Relaxed structures: GeSi3

In GeSi3, every Ge atom was replaced by C or Sn. Each began in the structure of GeSi3, and the atoms and the lattice relaxed within its symmetry.

GeSi3 (P-6m2), relaxed in r2SCAN (our DFT code):
{"group": "P-6m2", "cell": {"a": 3.868, "c": 12.792}, "sites": [["Ge", "2g", 0, 0, 0.3427], ["Si", "2g", 0, 0, 0.154], ["Si", "2h", "1/3", "2/3", 0.0929], ["Si", "2h", "1/3", "2/3", 0.4077]]}

GeSi3 (P-6m2), relaxed in PBEsol (our DFT code):
{"group": "P-6m2", "cell": {"a": 3.862, "c": 12.763}, "sites": [["Ge", "2g", 0, 0, 0.3426], ["Si", "2g", 0, 0, 0.1537], ["Si", "2h", "1/3", "2/3", 0.0929], ["Si", "2h", "1/3", "2/3", 0.4077]]}

GeSi3 (P-6m2), relaxed in optPBE-vdW (VASP):
{"group": "P-6m2", "cell": {"a": 3.904, "c": 12.917}, "sites": [["Ge", "2g", 0, 0, 0.3425], ["Si", "2g", 0, 0, 0.1534], ["Si", "2h", "1/3", "2/3", 0.0927], ["Si", "2h", "1/3", "2/3", 0.4079]]}

GeSi3 (P-6m2), relaxed in r2SCAN+SOC (our DFT code):
{"group": "P-6m2", "cell": {"a": 3.867, "c": 12.792}, "sites": [["Ge", "2g", 0, 0, 0.3427], ["Si", "2g", 0, 0, 0.154], ["Si", "2h", "1/3", "2/3", 0.0929], ["Si", "2h", "1/3", "2/3", 0.4077]]}

GeSi3 (P-6m2), relaxed in LDA (CP2K):
{"group": "P-6m2", "cell": {"a": 3.826, "c": 12.654}, "sites": [["Ge", "2g", 0, 0, 0.3427], ["Si", "2g", 0, 0, 0.1541], ["Si", "2h", "1/3", "2/3", 0.0929], ["Si", "2h", "1/3", "2/3", 0.4076]]}

CSi3 (P-6m2), relaxed in r2SCAN (our DFT code):
{"group": "P-6m2", "cell": {"a": 3.421, "c": 11.694}, "sites": [["C", "2g", 0, 0, 0.3509], ["Si", "2g", 0, 0, 0.1871], ["Si", "2h", "1/3", "2/3", 0.0989], ["Si", "2h", "1/3", "2/3", 0.3988]]}

CSi3 (P-6m2), relaxed in PBEsol (our DFT code):
{"group": "P-6m2", "cell": {"a": 3.36, "c": 11.826}, "sites": [["C", "2g", 0, 0, 0.3528], ["Si", "2g", 0, 0, 0.192], ["Si", "2h", "1/3", "2/3", 0.0971], ["Si", "2h", "1/3", "2/3", 0.4001]]}

CSi3 (P-6m2), relaxed in optPBE-vdW (VASP):
{"group": "P-6m2", "cell": {"a": 3.456, "c": 11.759}, "sites": [["C", "2g", 0, 0, 0.3503], ["Si", "2g", 0, 0, 0.186], ["Si", "2h", "1/3", "2/3", 0.099], ["Si", "2h", "1/3", "2/3", 0.3988]]}

CSi3 (P-6m2), relaxed in r2SCAN+SOC (our DFT code):
{"group": "P-6m2", "cell": {"a": 3.421, "c": 11.694}, "sites": [["C", "2g", 0, 0, 0.3509], ["Si", "2g", 0, 0, 0.1871], ["Si", "2h", "1/3", "2/3", 0.0989], ["Si", "2h", "1/3", "2/3", 0.3988]]}

CSi3 (P-6m2), relaxed in LDA (CP2K):
{"group": "P-6m2", "cell": {"a": 3.368, "c": 11.621}, "sites": [["C", "2g", 0, 0, 0.3514], ["Si", "2g", 0, 0, 0.1887], ["Si", "2h", "1/3", "2/3", 0.0984], ["Si", "2h", "1/3", "2/3", 0.3993]]}

SnSi3 (P-6m2), relaxed in optPBE-vdW (VASP):
{"group": "P-6m2", "cell": {"a": 4.065, "c": 13.512}, "sites": [["Si", "2g", 0, 0, 0.1425], ["Si", "2h", "1/3", "2/3", 0.0889], ["Si", "2h", "1/3", "2/3", 0.4127], ["Sn", "2g", 0, 0, 0.3376]]}

SnSi3 (P-6m2), relaxed in r2SCAN+SOC (our DFT code):
{"group": "P-6m2", "cell": {"a": 4.026, "c": 13.378}, "sites": [["Si", "2g", 0, 0, 0.1432], ["Si", "2h", "1/3", "2/3", 0.0891], ["Si", "2h", "1/3", "2/3", 0.4125], ["Sn", "2g", 0, 0, 0.338]]}

SnSi3 (P-6m2), relaxed in LDA (CP2K):
{"group": "P-6m2", "cell": {"a": 3.973, "c": 13.186}, "sites": [["Si", "2g", 0, 0, 0.1431], ["Si", "2h", "1/3", "2/3", 0.0894], ["Si", "2h", "1/3", "2/3", 0.412], ["Sn", "2g", 0, 0, 0.3378]]}

SnSi3 (P-6m2), held on the lattice of GeSi3, relaxed in r2SCAN (our DFT code):
{"group": "P-6m2", "cell": {"a": 3.868, "c": 12.789}, "sites": [["Si", "2g", 0, 0, 0.14], ["Si", "2h", "1/3", "2/3", 0.0897], ["Si", "2h", "1/3", "2/3", 0.4125], ["Sn", "2g", 0, 0, 0.3345]]}

SnSi3 (P-6m2), held on the lattice of GeSi3, relaxed in PBEsol (our DFT code):
{"group": "P-6m2", "cell": {"a": 3.863, "c": 12.758}, "sites": [["Si", "2g", 0, 0, 0.139], ["Si", "2h", "1/3", "2/3", 0.0898], ["Si", "2h", "1/3", "2/3", 0.4123], ["Sn", "2g", 0, 0, 0.3337]]}

SnSi3 (P-6m2), held on the lattice of GeSi3, relaxed in optPBE-vdW (VASP):
{"group": "P-6m2", "cell": {"a": 3.905, "c": 12.913}, "sites": [["Si", "2g", 0, 0, 0.1397], ["Si", "2h", "1/3", "2/3", 0.0895], ["Si", "2h", "1/3", "2/3", 0.4126], ["Sn", "2g", 0, 0, 0.3344]]}

SnSi3 (P-6m2), held on the lattice of GeSi3, relaxed in r2SCAN+SOC (our DFT code):
{"group": "P-6m2", "cell": {"a": 3.868, "c": 12.789}, "sites": [["Si", "2g", 0, 0, 0.14], ["Si", "2h", "1/3", "2/3", 0.0897], ["Si", "2h", "1/3", "2/3", 0.4125], ["Sn", "2g", 0, 0, 0.3345]]}

SnSi3 (P-6m2), held on the lattice of GeSi3, relaxed in LDA (CP2K):
{"group": "P-6m2", "cell": {"a": 3.826, "c": 12.649}, "sites": [["Si", "2g", 0, 0, 0.1407], ["Si", "2h", "1/3", "2/3", 0.0899], ["Si", "2h", "1/3", "2/3", 0.4119], ["Sn", "2g", 0, 0, 0.335]]}
